Relaxed structures: Ta3B2

In Ta3B2, one Ta atom in 18 (12-fold site) was replaced by Fe, In or Sb. All runs used one cell of 30 atoms, in which the atoms and the lattice relaxed.

Ta3B2 (P4/mbm), relaxed in r2SCAN+rVV10:
{"group": "P4/mbm", "cell": {"a": 6.171, "c": 3.279}, "sites": [["B", "4g", 0.1086, 0.3914, 0], ["Ta", "2a", 0, 0, 0], ["Ta", "4h", 0.1772, 0.6772, 0.5]]}

Fe substituting for Ta (12-fold site) in Ta3B2 (P4/mbm), 1 in 18, spin-polarized, relaxed in r2SCAN:
{"group": "P4/m", "cell": {"a": 6.148, "c": 9.823}, "sites": [["B", "4j", 0.1079, 0.3941, 0], ["B", "8l", 0.1092, 0.3924, 0.3316], ["Fe", "1a", 0, 0, 0], ["Ta", "1c", 0.5, 0.5, 0], ["Ta", "2g", 0, 0, 0.334], ["Ta", "2h", 0.5, 0.5, 0.3317], ["Ta", "4k", 0.1773, 0.677, 0.5], ["Ta", "8l", 0.1753, 0.6812, 0.1642]]}

Fe substituting for Ta (12-fold site) in Ta3B2 (P4/mbm), 1 in 18, spin-polarized, relaxed in PBEsol:
{"group": "P4/m", "cell": {"a": 6.117, "c": 9.761}, "sites": [["B", "4j", 0.1078, 0.3924, 0], ["B", "8l", 0.1094, 0.3923, 0.3315], ["Fe", "1a", 0, 0, 0], ["Ta", "1c", 0.5, 0.5, 0], ["Ta", "2g", 0, 0, 0.3333], ["Ta", "2h", 0.5, 0.5, 0.3315], ["Ta", "4k", 0.1774, 0.6773, 0.5], ["Ta", "8l", 0.1755, 0.6814, 0.1642]]}

Fe substituting for Ta (12-fold site) in Ta3B2 (P4/mbm), 1 in 18, spin-polarized, relaxed in r2SCAN+rVV10:
{"group": "P4/m", "cell": {"a": 6.136, "c": 9.799}, "sites": [["B", "4j", 0.108, 0.3939, 0], ["B", "8l", 0.1094, 0.3923, 0.3316], ["Fe", "1a", 0, 0, 0], ["Ta", "1c", 0.5, 0.5, 0], ["Ta", "2g", 0, 0, 0.334], ["Ta", "2h", 0.5, 0.5, 0.3317], ["Ta", "4k", 0.1773, 0.677, 0.5], ["Ta", "8l", 0.1754, 0.6813, 0.1642]]}

Fe substituting for Ta (12-fold site) in Ta3B2 (P4/mbm), 1 in 18, spin-polarized, relaxed in HSE06:
{"group": "P4/m", "cell": {"a": 6.145, "c": 9.832}, "sites": [["B", "4j", 0.1084, 0.3952, 0], ["B", "8l", 0.1094, 0.3921, 0.3317], ["Fe", "1a", 0, 0, 0], ["Ta", "1c", 0.5, 0.5, 0], ["Ta", "2g", 0, 0, 0.3344], ["Ta", "2h", 0.5, 0.5, 0.3317], ["Ta", "4k", 0.1769, 0.6765, 0.5], ["Ta", "8l", 0.1752, 0.6805, 0.1644]]}

Fe substituting for Ta (12-fold site) in Ta3B2 (P4/mbm), 1 in 18, spin-polarized, relaxed in HSE12s:
{"group": "P4/m", "cell": {"a": 6.143, "c": 9.837}, "sites": [["B", "4j", 0.1084, 0.3954, 0], ["B", "8l", 0.1094, 0.3921, 0.3319], ["Fe", "1a", 0, 0, 0], ["Ta", "1c", 0.5, 0.5, 0], ["Ta", "2g", 0, 0, 0.3342], ["Ta", "2h", 0.5, 0.5, 0.332], ["Ta", "4k", 0.1769, 0.6766, 0.5], ["Ta", "8l", 0.1755, 0.6796, 0.1648]]}

In substituting for Ta (12-fold site) in Ta3B2 (P4/mbm), 1 in 18, relaxed in r2SCAN:
{"group": "P4/m", "cell": {"a": 6.189, "c": 9.898}, "sites": [["B", "4j", 0.1105, 0.405, 0], ["B", "8l", 0.1098, 0.3914, 0.3334], ["In", "1a", 0, 0, 0], ["Ta", "1c", 0.5, 0.5, 0], ["Ta", "2g", 0, 0, 0.3332], ["Ta", "2h", 0.5, 0.5, 0.3346], ["Ta", "4k", 0.1758, 0.6768, 0.5], ["Ta", "8l", 0.1779, 0.6722, 0.1695]]}

In substituting for Ta (12-fold site) in Ta3B2 (P4/mbm), 1 in 18, relaxed in PBEsol:
{"group": "P4/m", "cell": {"a": 6.162, "c": 9.842}, "sites": [["B", "4j", 0.1107, 0.4048, 0], ["B", "8l", 0.1097, 0.3913, 0.3333], ["In", "1a", 0, 0, 0], ["Ta", "1c", 0.5, 0.5, 0], ["Ta", "2g", 0, 0, 0.3334], ["Ta", "2h", 0.5, 0.5, 0.3349], ["Ta", "4k", 0.176, 0.6771, 0.5], ["Ta", "8l", 0.1781, 0.6725, 0.1694]]}

In substituting for Ta (12-fold site) in Ta3B2 (P4/mbm), 1 in 18, relaxed in r2SCAN+rVV10:
{"group": "P4/m", "cell": {"a": 6.177, "c": 9.874}, "sites": [["B", "4j", 0.1105, 0.4045, 0], ["B", "8l", 0.1099, 0.3913, 0.3334], ["In", "1a", 0, 0, 0], ["Ta", "1c", 0.5, 0.5, 0], ["Ta", "2g", 0, 0, 0.3332], ["Ta", "2h", 0.5, 0.5, 0.3346], ["Ta", "4k", 0.1759, 0.6769, 0.5], ["Ta", "8l", 0.1779, 0.6724, 0.1694]]}

In substituting for Ta (12-fold site) in Ta3B2 (P4/mbm), 1 in 18, relaxed in HSE06:
{"group": "P4/m", "cell": {"a": 6.181, "c": 9.897}, "sites": [["B", "4j", 0.1106, 0.405, 0], ["B", "8l", 0.11, 0.3911, 0.3334], ["In", "1a", 0, 0, 0], ["Ta", "1c", 0.5, 0.5, 0], ["Ta", "2g", 0, 0, 0.3331], ["Ta", "2h", 0.5, 0.5, 0.3345], ["Ta", "4k", 0.1756, 0.6767, 0.5], ["Ta", "8l", 0.1776, 0.6719, 0.1694]]}

In substituting for Ta (12-fold site) in Ta3B2 (P4/mbm), 1 in 18, relaxed in HSE12s:
{"group": "P4/m", "cell": {"a": 6.176, "c": 9.894}, "sites": [["B", "4j", 0.1106, 0.4051, 0], ["B", "8l", 0.11, 0.3912, 0.3334], ["In", "1a", 0, 0, 0], ["Ta", "1c", 0.5, 0.5, 0], ["Ta", "2g", 0, 0, 0.3331], ["Ta", "2h", 0.5, 0.5, 0.3345], ["Ta", "4k", 0.1756, 0.6766, 0.5], ["Ta", "8l", 0.1776, 0.672, 0.1695]]}

Sb substituting for Ta (12-fold site) in Ta3B2 (P4/mbm), 1 in 18, relaxed in r2SCAN:
{"group": "P4/m", "cell": {"a": 6.191, "c": 9.896}, "sites": [["B", "4j", 0.1126, 0.4105, 0], ["B", "8l", 0.1096, 0.3915, 0.334], ["Sb", "1a", 0, 0, 0], ["Ta", "1c", 0.5, 0.5, 0], ["Ta", "2g", 0, 0, 0.333], ["Ta", "2h", 0.5, 0.5, 0.3343], ["Ta", "4k", 0.1756, 0.6766, 0.5], ["Ta", "8l", 0.1779, 0.6728, 0.17]]}

Sb substituting for Ta (12-fold site) in Ta3B2 (P4/mbm), 1 in 18, relaxed in PBEsol:
{"group": "P4/m", "cell": {"a": 6.164, "c": 9.846}, "sites": [["B", "4j", 0.1127, 0.4099, 0], ["B", "8l", 0.1097, 0.3914, 0.3339], ["Sb", "1a", 0, 0, 0], ["Ta", "1c", 0.5, 0.5, 0], ["Ta", "2g", 0, 0, 0.3337], ["Ta", "2h", 0.5, 0.5, 0.3344], ["Ta", "4k", 0.1759, 0.6767, 0.5], ["Ta", "8l", 0.178, 0.6731, 0.1699]]}

Sb substituting for Ta (12-fold site) in Ta3B2 (P4/mbm), 1 in 18, relaxed in r2SCAN+rVV10:
{"group": "P4/m", "cell": {"a": 6.179, "c": 9.873}, "sites": [["B", "4j", 0.1125, 0.4098, 0], ["B", "8l", 0.1098, 0.3914, 0.334], ["Sb", "1a", 0, 0, 0], ["Ta", "1c", 0.5, 0.5, 0], ["Ta", "2g", 0, 0, 0.333], ["Ta", "2h", 0.5, 0.5, 0.3344], ["Ta", "4k", 0.1757, 0.6767, 0.5], ["Ta", "8l", 0.178, 0.6729, 0.1699]]}

Sb substituting for Ta (12-fold site) in Ta3B2 (P4/mbm), 1 in 18, relaxed in HSE06:
{"group": "P4/m", "cell": {"a": 6.182, "c": 9.893}, "sites": [["B", "4j", 0.1126, 0.4107, 0], ["B", "8l", 0.1099, 0.3913, 0.334], ["Sb", "1a", 0, 0, 0], ["Ta", "1c", 0.5, 0.5, 0], ["Ta", "2g", 0, 0, 0.3324], ["Ta", "2h", 0.5, 0.5, 0.3342], ["Ta", "4k", 0.1752, 0.6765, 0.5], ["Ta", "8l", 0.1776, 0.6724, 0.1699]]}

Sb substituting for Ta (12-fold site) in Ta3B2 (P4/mbm), 1 in 18, relaxed in HSE12s:
{"group": "P4/m", "cell": {"a": 6.177, "c": 9.888}, "sites": [["B", "4j", 0.1126, 0.4106, 0], ["B", "8l", 0.1098, 0.3914, 0.334], ["Sb", "1a", 0, 0, 0], ["Ta", "1c", 0.5, 0.5, 0], ["Ta", "2g", 0, 0, 0.3324], ["Ta", "2h", 0.5, 0.5, 0.3341], ["Ta", "4k", 0.1752, 0.6765, 0.5], ["Ta", "8l", 0.1777, 0.6725, 0.1699]]}
